Computed properties of Pb8Se5S (C2/m)

Pb8Se5S was modelled from Ca4S3 (R-3m) by replacing Ca by Pb, then replacing 83.3% of the S by Se in an ordered pattern.

How was it computed?
Structure relaxed by PBEsol in a DFT program. Relaxed separately: the hybrid HSE06, the machine-learned potential SevenNet-l3i5 and r2SCAN.

Computing times, on virtual CPUs of a shared AMD EPYC server
Method | k-points | One run
PBEsol | 9×5×9 | 2.8 min on 2 CPUs
r2SCAN | 9×5×9 | 60 s on 4 CPUs
HISS | 9×5×9 | 2 min on 16 CPUs
HSE06 | 9×5×9 | 2.4 min on 16 CPUs
SevenNet-l3i5 | n/a | under 1 s on 1 CPU
One run is the wall time to compute the 14-atom cell from scratch, at fixed geometry with those k-points, plus any analysis of its bands, orbitals and charges, which differs between methods.

The formation energy's elemental references include the S8 molecule. HSE06 tends to make a metal's bands too wide and its moments too large, so a GGA is often nearer to measurement. The density of states is a broadened average over interpolated bands, and can be 20% or more from the value at the Fermi level itself.

What does the calculation predict?
Formation energy (eV/atom): PBEsol gives −0.346, HSE06 gives −0.361, SevenNet-l3i5 gives −0.375, r2SCAN gives −0.439
Volume per atom (Å³): PBEsol gives 28.34, HSE06 gives 29.43, SevenNet-l3i5 gives 31.01, r2SCAN gives 29.56
Bulk modulus (GPa): SevenNet-l3i5 gives 31
Density of states within 0.4 eV of E_F (states/eV per atom): PBEsol gives 0.36, HSE06 gives 0.32, r2SCAN gives 0.36

It has no band gap in PBEsol, and the states at the Fermi level are mainly Pb p. It has none in HISS or HSE06 either.

What is known of its stability?
At 0 K, SevenNet-l3i5 finds a vibration that is very soft or unstable.

Where are the atoms?
The crystal is monoclinic (C2/m). Its primitive cell in extended XYZ format, in Å:
14
Lattice="-4.0739 0 0 0 -7.0452 -0.0004 -2.0369 1.1746 13.8251" pbc="T T T"
Se 0 0 0
Se -4.074 -0.015 10.081
Se -2.037 -3.524 9.971
Se -2.037 -5.856 3.744
Se -4.074 -2.347 3.854
S -2.037 -3.523 0
Pb -4.074 0.065 5.583
Pb -2.037 -3.564 5.653
Pb -2.037 -5.935 8.242
Pb -4.074 -2.307 8.172
Pb -4.074 -4.638 1.796
Pb -2.037 -1.228 1.856
Pb -2.037 -1.232 12.029
Pb -4.074 -4.642 11.969